Relaxed structures: LaLuSi2O7

In LaLuSi2O7, every Lu atom was replaced by Al or Sc. Each began in the structure of LaLuSi2O7, and the atoms and the lattice relaxed within its symmetry.

LaScSi2O7 (C2), held on the lattice of LaLuSi2O7, relaxed in PBEsol (GPAW):
{"group": "C2", "cell": {"a": 7.042, "b": 9.033, "c": 4.734, "beta": 100.77}, "sites": [["La", "2a", 0, 0.2916, 0], ["O", "2b", 0, 0.0551, 0.5], ["O", "4c", 0.1264, 0.4996, 0.2827], ["O", "4c", 0.1949, 0.8441, 0.2345], ["O", "4c", 0.2355, 0.6393, 0.7935], ["Sc", "2a", 0, 0.6827, 0], ["Si", "4c", 0.2135, 0.0024, 0.4148]]}
